Relaxed structures: K2AgTaS4

Films of K2AgTaS4 with (010) faces were cut to different thicknesses. Each has the bulk's composition, and bare surfaces. The in-plane lattice was held at the bulk's, and all atoms relaxed.

K2AgTaS4 (Fddd), relaxed in PBE (VASP):
{"group": "Fddd", "origin": 2, "cell": {"a": 5.971, "b": 13.523, "c": 23.135}, "sites": [["Ag", "8a", 0.125, 0.125, 0.125], ["K", "16g", 0.125, 0.125, 0.445], ["S", "32h", 0.0884, 0.2733, 0.9326], ["Ta", "8b", 0.125, 0.125, 0.625]]}

The (010) surface of K2AgTaS4 (Fddd), 6.8 Å film, relaxed in PBE (VASP):
16
Lattice="11.9467 0.0038 0 -1.4938 5.7806 0 0 0 19.1322" pbc="T T F"
S 4.295 0.832 6.949
S 6.158 4.952 6.949
Ag 5.226 2.892 8.051
K 9.655 1.272 8.158
K 0.798 4.512 8.158
Ta 5.973 0.002 8.26
S 0.881 1.588 9.442
S 9.572 4.196 9.442
S 6.854 1.59 9.691
S 3.599 4.194 9.691
Ta 0 0 10.872
K 3.681 1.27 10.974
K 6.772 4.514 10.974
Ag -0.747 2.89 11.081
S 10.268 0.834 12.183
S 0.185 4.95 12.183

The (010) surface of K2AgTaS4 (Fddd), 10.1 Å film, relaxed in PBE (VASP):
24
Lattice="11.9467 0.0038 0 -1.4938 5.7806 0 0 0 22.5119" pbc="T T F"
S 4.274 0.828 6.649
S 6.179 4.957 6.649
Ag 5.226 2.892 7.775
Ta 5.973 0.002 7.941
K 9.654 1.113 8.163
K 0.799 4.671 8.163
S 6.866 1.603 9.356
S 3.587 4.181 9.356
S 0.955 1.565 9.863
S 9.498 4.22 9.863
Ta 0 0 11.256
K 4.187 1.082 11.256
Ag -0.747 2.89 11.256
K 6.266 4.702 11.256
S 10.353 0.91 12.649
S 0.1 4.874 12.649
S 6.783 1.924 13.156
S 3.67 3.861 13.156
K 1.468 2.081 14.349
K 8.985 3.703 14.349
Ta 5.226 2.892 14.571
Ag 5.973 0.002 14.737
S 4.14 1.346 15.863
S 6.313 4.438 15.863

The (010) surface of K2AgTaS4 (Fddd), 13.5 Å film, relaxed in PBE (VASP):
32
Lattice="11.9467 0.0038 0 -1.4938 5.7806 0 0 0 25.8916" pbc="T T F"
S 4.292 0.835 6.806
S 6.161 4.95 6.806
Ag 5.226 2.892 7.94
Ta 5.973 0.002 8.113
K 9.636 1.211 8.139
K 0.817 4.574 8.139
S 6.867 1.596 9.534
S 3.586 4.188 9.534
S 0.91 1.59 9.594
S 9.543 4.194 9.594
Ta 0 0 10.989
Ag -0.747 2.89 11.119
K 3.989 1.251 11.197
K 6.464 4.534 11.197
S 10.304 0.852 12.351
S 0.149 4.932 12.351
S 6.869 2.044 13.54
S 3.584 3.741 13.54
K 1.237 1.641 14.695
K 9.216 4.143 14.695
Ag 5.973 0.002 14.773
Ta 5.226 2.892 14.903
S 4.317 1.302 16.298
S 6.136 4.482 16.298
S 10.306 1.3 16.357
S 0.147 4.485 16.357
K 7.537 1.685 17.753
Ta -0.747 2.89 17.778
K 2.916 4.099 17.753
Ag 0 0 17.951
S 0.935 2.057 19.086
S 9.518 3.727 19.086

The (010) surface of K2AgTaS4 (Fddd), 16.9 Å film, relaxed in PBE (VASP):
40
Lattice="11.9467 0.0038 0 -1.4938 5.7806 0 0 0 29.2713" pbc="T T F"
S 4.278 0.827 6.718
S 6.175 4.957 6.718
Ag 5.226 2.892 7.839
Ta 5.973 0.002 8.014
K 9.651 1.175 8.158
K 0.802 4.609 8.158
S 6.863 1.602 9.432
S 3.59 4.183 9.432
S 0.923 1.581 9.729
S 9.53 4.203 9.729
Ta 0 0 11.127
K 4.068 1.176 11.185
Ag -0.747 2.89 11.211
K 6.385 4.609 11.185
S 10.325 0.872 12.506
S 0.128 4.912 12.506
S 6.847 1.994 13.274
S 3.606 3.791 13.274
Ag 5.973 0.002 14.636
K 1.249 1.864 14.636
Ta 5.226 2.892 14.636
K 9.204 3.92 14.636
S 4.244 1.321 15.997
S 6.209 4.463 15.997
S 10.202 1.349 16.766
S 0.251 4.436 16.766
Ag 0 0 18.06
K 7.071 1.952 18.087
Ta -0.747 2.89 18.145
K 3.382 3.833 18.087
S 0.827 1.954 19.543
S 9.626 3.83 19.543
S 4.42 0.97 19.84
S 6.033 4.814 19.84
K 9.759 0.757 21.113
K 0.694 5.027 21.113
Ta 5.973 0.002 21.258
Ag 5.226 2.892 21.433
S 7.057 1.546 22.553
S 3.396 4.239 22.553
